Relaxed structures: LiTaO3

One point defect at a time was put into LiTaO3: Li vacancy; Li-on-Ta antisite; O interstitial. The perfect cell has 40 atoms. Its lattice was held, and the atoms relaxed.

A neutral O interstitial in LiTaO3 (R3c), 40-atom cell, relaxed in PBE (VASP):
41
Lattice="0 -5.9965 -4.642 5.1931 2.9982 -4.642 5.1931 -2.9982 4.642" pbc="T T T"
O 3.293 -2.816 -6.176
O 6.122 -4.694 -6.006
O 6.166 -1.295 -5.936
Li 5.181 -2.996 -5.396
Ta 2.644 -1.482 -4.679
Ta 0.045 -5.958 -4.632
O 1.968 -3.312 -4.156
O 1.677 -6.198 -3.658
O 6.845 -6.181 -3.711
O 4.607 -4.442 -3.654
O 9.821 -4.339 -3.672
O 4.293 -1.708 -3.706
O 7.167 0.054 -3.661
O 6.819 -2.828 -3.634
O 4.22 1.749 -3.633
Li 7.812 -4.551 -3.119
O 1.668 -2.318 -3.089
Li 2.746 -4.654 -2.969
Li 5.206 0.024 -3.036
Ta 7.804 -7.462 -2.364
Ta 5.213 -2.994 -2.317
Ta 7.784 1.483 -2.314
Ta 10.286 -3.005 -2.221
O 6.125 -7.725 -1.419
O 3.22 -5.925 -1.355
O 5.815 -1.424 -1.367
O 6.182 -4.305 -1.273
O 3.57 -3.228 -1.332
O 8.652 -3.116 -1.29
O 3.597 0.222 -1.338
O 8.783 0.231 -1.28
O 0.551 -1.441 -1.236
Li 5.187 -6.033 -0.779
Li 2.577 -1.51 -0.759
Li 7.738 -1.438 -0.634
Ta 2.621 -4.5 0.021
Ta 5.179 0.008 -0.014
O 7.217 -2.834 0.915
O 4.253 -4.688 1.015
O 4.183 -1.304 0.983
Li 5.274 -2.962 1.577
